Relaxed structures: SrV2O6

Films of SrV2O6 with (001) faces were cut to different thicknesses. Each has the bulk's composition, and bare surfaces. Indices refer to the conventional cell of the ordered crystal (C2/c). The in-plane lattice was held at the bulk's, and all atoms relaxed.

SrV2O6 (C2/c), relaxed in PBEsol (VASP):
{"group": "C2/c", "cell": {"a": 10.795, "b": 10.525, "c": 5.936, "beta": 109.11}, "sites": [["O", "8f", 0.1358, 0.0592, 0.1621], ["O", "8f", 0.1403, 0.4967, 0.9507], ["O", "8f", 0.1582, 0.2764, 0.7082], ["Sr", "4e", 0, 0.1216, 0.75], ["V", "8f", 0.2005, 0.4271, 0.7335]]}

The (001) surface of SrV2O6 (C2/c), 5.6 Å film, relaxed in r2SCAN (VASP):
18
Lattice="7.5579 -0.0134 0 -0.2071 7.5551 0 0 0 18.0556" pbc="T T F"
O 2.391 4.612 5.349
O 1.902 2.229 6.526
V 2.477 3.778 6.707
O 4.206 3.699 7.38
O 1.343 4.414 8.04
O 2.474 6.913 8.647
Sr 1.071 1.544 8.661
O 6.1 2.151 8.935
V 4.661 3.075 8.947
V 1.292 5.828 9.109
O -0.146 6.752 9.12
O 3.48 1.991 9.409
Sr 4.882 7.36 9.394
O 4.61 4.489 10.015
O 1.747 5.205 10.676
V 3.477 5.125 11.348
O 4.052 6.674 11.529
O 3.563 4.291 12.707

The (001) surface of SrV2O6 (C2/c), 5.6 Å film, relaxed in PBEsol (VASP):
18
Lattice="7.5383 0.001 0 -0.1921 7.5359 0 0 0 18.0556" pbc="T T F"
O 2.392 4.582 5.358
O 1.882 2.22 6.547
V 2.475 3.763 6.726
O 4.209 3.67 7.373
O 1.351 4.424 8.044
Sr 1.076 1.523 8.658
O 2.481 6.921 8.651
O 6.094 2.135 8.938
V 4.655 3.058 8.944
V 1.301 5.834 9.111
O -0.139 6.757 9.117
O 3.474 1.972 9.404
Sr 4.879 7.37 9.398
O 4.605 4.468 10.012
O 1.746 5.222 10.682
V 3.48 5.129 11.33
O 4.073 6.673 11.509
O 3.564 4.31 12.698

The (001) surface of SrV2O6 (C2/c), 8.4 Å film, relaxed in r2SCAN (VASP):
27
Lattice="7.5579 -0.0134 0 -0.2071 7.5551 0 0 0 20.8599" pbc="T T F"
O 1.426 6.26 6.55
O 0.814 3.618 6.801
Sr 0.539 1.168 6.946
O 5.606 2.126 6.988
O 2.974 1.505 7.121
O 3.494 4.237 7.219
V 1.771 4.85 7.339
V 4.125 2.587 7.586
O 0.202 0.117 9.147
O 1.363 5.168 9.078
O 4.261 2.422 9.396
V 1.115 6.668 9.97
O 2.61 7.334 10.231
Sr 5.209 7.44 10.43
O 5.169 4.839 10.629
V 4.542 3.328 10.89
O 0.217 6.365 11.464
O 5.574 2.234 11.713
O 3.036 3.537 11.782
V 0.385 6.233 13.274
V 2.707 3.937 13.521
O 2.051 5.643 13.641
O 6.891 5.04 13.739
O 0.093 0.146 13.872
Sr 6.616 2.597 13.914
O 1.501 2.949 14.059
O 4.126 3.629 14.31

The (001) surface of SrV2O6 (C2/c), 8.4 Å film, relaxed in PBEsol (VASP):
27
Lattice="7.5383 0.001 0 -0.1921 7.5359 0 0 0 20.8599" pbc="T T F"
O 1.407 6.254 6.552
O 0.811 3.608 6.808
Sr 0.544 1.176 6.978
O 5.596 2.127 6.99
O 2.963 1.513 7.125
O 3.486 4.238 7.205
V 1.765 4.846 7.339
V 4.116 2.595 7.585
O 1.36 5.164 9.074
O 0.188 0.132 9.158
O 4.255 2.434 9.393
V 1.123 6.66 9.971
O 2.623 7.318 10.221
Sr 5.217 7.439 10.43
O 5.163 4.843 10.639
V 4.543 3.327 10.889
O 0.238 6.35 11.467
O 5.579 2.226 11.702
O 3.042 3.526 11.786
V 0.402 6.215 13.275
V 2.713 3.922 13.521
O 6.888 5.035 13.735
O 2.061 5.627 13.655
O 0.089 0.146 13.87
Sr 6.614 2.608 13.882
O 1.5 2.937 14.051
O 4.13 3.6 14.308

The (001) surface of SrV2O6 (C2/c), 11.2 Å film, relaxed in r2SCAN (VASP):
36
Lattice="7.5579 -0.0134 0 -0.2071 7.5551 0 0 0 23.6643" pbc="T T F"
O 1.519 6.267 6.501
O 0.928 3.606 6.735
Sr 0.654 1.158 7.069
O 3.624 4.229 7.078
O 3.065 1.513 7.3
V 1.897 4.842 7.251
O 5.719 2.014 7.443
V 4.182 2.645 7.719
O 1.569 5.118 9.004
O 0.338 0.028 9.243
O 4.077 2.775 9.512
V 1.33 6.595 9.948
O 2.771 7.385 10.016
Sr 5.441 0.293 10.098
O 5.425 5.236 10.167
V 4.875 3.794 10.746
O 6.092 2.758 11.272
O 0.83 6.171 11.598
O 3.727 4.093 12.067
O 6.023 7.494 12.392
V 7.24 6.458 12.919
O 6.69 5.016 13.497
Sr 6.881 2.404 13.566
O 1.786 2.879 13.648
V 3.227 3.669 13.716
O 0.48 7.49 14.152
O 4.426 2.682 14.421
O 2.988 5.147 14.66
V 0.582 0.065 15.945
O 6.603 0.682 16.221
O 1.699 1.197 16.364
V 2.66 5.423 16.414
Sr 4.11 1.552 16.596
O 0.933 6.036 16.586
O 3.629 6.659 16.929
O 3.037 3.998 17.163

The (001) surface of SrV2O6 (C2/c), 11.2 Å film, relaxed in PBEsol (VASP):
36
Lattice="7.5383 0.001 0 -0.1921 7.5359 0 0 0 23.6643" pbc="T T F"
O 1.472 6.262 6.509
O 0.897 3.601 6.761
Sr 0.635 1.168 7.071
O 3.584 4.237 7.074
O 3.033 1.525 7.282
O 5.686 2.04 7.342
V 1.863 4.843 7.265
V 4.161 2.651 7.687
O 1.539 5.131 9.016
O 0.303 0.064 9.235
O 4.116 2.744 9.489
V 1.318 6.618 9.94
O 2.764 7.399 9.984
Sr 5.412 0.281 10.122
O 5.394 5.229 10.189
V 4.873 3.765 10.739
O 6.109 2.754 11.269
O 0.843 6.228 11.601
O 3.721 4.02 12.063
O 5.994 7.496 12.395
V 7.23 6.484 12.925
Sr 6.883 2.432 13.542
O 6.709 5.02 13.475
O 1.801 2.849 13.681
V 3.247 3.63 13.725
O 0.449 7.504 14.175
O 4.454 2.648 14.429
O 3.025 5.117 14.648
V 0.596 0.062 15.977
O 6.609 0.673 16.322
O 1.724 1.187 16.382
V 2.702 5.405 16.4
Sr 4.121 1.544 16.593
O 0.981 6.011 16.59
O 3.668 6.647 16.903
O 3.093 3.986 17.155
